Relaxed structures: TiTaMoAl

In TiTaMoAl, every Mo atom was replaced by Nb or W. Each began in the structure of TiTaMoAl, and the atoms and the lattice relaxed within its symmetry.

TiTaMoAl (F-43m), relaxed in r2SCAN (VASP):
{"group": "F-43m", "cell": {"a": 6.391}, "sites": [["Al", "4d", 0.25, 0.25, 0.75], ["Mo", "4c", 0.25, 0.25, 0.25], ["Ta", "4b", 0, 0, 0.5], ["Ti", "4a", 0, 0, 0]]}

TiTaMoAl (F-43m), relaxed in SOGGA (VASP):
{"group": "F-43m", "cell": {"a": 6.338}, "sites": [["Al", "4d", 0.25, 0.25, 0.75], ["Mo", "4c", 0.25, 0.25, 0.25], ["Ta", "4b", 0, 0, 0.5], ["Ti", "4a", 0, 0, 0]]}

TiTaMoAl (F-43m), relaxed in LDA (GPAW):
{"group": "F-43m", "cell": {"a": 6.295}, "sites": [["Al", "4d", 0.25, 0.25, 0.75], ["Mo", "4c", 0.25, 0.25, 0.25], ["Ta", "4b", 0, 0, 0.5], ["Ti", "4a", 0, 0, 0]]}

TiTaMoAl (F-43m), relaxed in HSE06 (VASP):
{"group": "F-43m", "cell": {"a": 6.368}, "sites": [["Al", "4d", 0.25, 0.25, 0.75], ["Mo", "4c", 0.25, 0.25, 0.25], ["Ta", "4b", 0, 0, 0.5], ["Ti", "4a", 0, 0, 0]]}

TiTaNbAl (F-43m), relaxed in PBEsol (VASP):
{"group": "F-43m", "cell": {"a": 6.442}, "sites": [["Al", "4d", 0.25, 0.25, 0.75], ["Nb", "4c", 0.25, 0.25, 0.25], ["Ta", "4b", 0, 0, 0.5], ["Ti", "4a", 0, 0, 0]]}

TiTaNbAl (F-43m), relaxed in SOGGA (VASP):
{"group": "F-43m", "cell": {"a": 6.432}, "sites": [["Al", "4d", 0.25, 0.25, 0.75], ["Nb", "4c", 0.25, 0.25, 0.25], ["Ta", "4b", 0, 0, 0.5], ["Ti", "4a", 0, 0, 0]]}

TiTaNbAl (F-43m), relaxed in LDA (GPAW):
{"group": "F-43m", "cell": {"a": 6.387}, "sites": [["Al", "4d", 0.25, 0.25, 0.75], ["Nb", "4c", 0.25, 0.25, 0.25], ["Ta", "4b", 0, 0, 0.5], ["Ti", "4a", 0, 0, 0]]}

TiTaWAl (F-43m), relaxed in SOGGA (VASP):
{"group": "F-43m", "cell": {"a": 6.351}, "sites": [["Al", "4d", 0.25, 0.25, 0.75], ["Ta", "4b", 0, 0, 0.5], ["Ti", "4a", 0, 0, 0], ["W", "4c", 0.25, 0.25, 0.25]]}

TiTaWAl (F-43m), relaxed in LDA (GPAW):
{"group": "F-43m", "cell": {"a": 6.307}, "sites": [["Al", "4d", 0.25, 0.25, 0.75], ["Ta", "4b", 0, 0, 0.5], ["Ti", "4a", 0, 0, 0], ["W", "4c", 0.25, 0.25, 0.25]]}

TiTaNbAl (F-43m), held on the lattice of TiTaMoAl, relaxed in r2SCAN (VASP):
{"group": "F-43m", "cell": {"a": 6.391}, "sites": [["Al", "4d", 0.25, 0.25, 0.75], ["Nb", "4c", 0.25, 0.25, 0.25], ["Ta", "4b", 0, 0, 0.5], ["Ti", "4a", 0, 0, 0]]}

TiTaNbAl (F-43m), held on the lattice of TiTaMoAl, relaxed in PBEsol (VASP):
{"group": "F-43m", "cell": {"a": 6.348}, "sites": [["Al", "4d", 0.25, 0.25, 0.75], ["Nb", "4c", 0.25, 0.25, 0.25], ["Ta", "4b", 0, 0, 0.5], ["Ti", "4a", 0, 0, 0]]}

TiTaNbAl (F-43m), held on the lattice of TiTaMoAl, relaxed in SOGGA (VASP):
{"group": "F-43m", "cell": {"a": 6.338}, "sites": [["Al", "4d", 0.25, 0.25, 0.75], ["Nb", "4c", 0.25, 0.25, 0.25], ["Ta", "4b", 0, 0, 0.5], ["Ti", "4a", 0, 0, 0]]}

TiTaNbAl (F-43m), held on the lattice of TiTaMoAl, relaxed in LDA (GPAW):
{"group": "F-43m", "cell": {"a": 6.295}, "sites": [["Al", "4d", 0.25, 0.25, 0.75], ["Nb", "4c", 0.25, 0.25, 0.25], ["Ta", "4b", 0, 0, 0.5], ["Ti", "4a", 0, 0, 0]]}
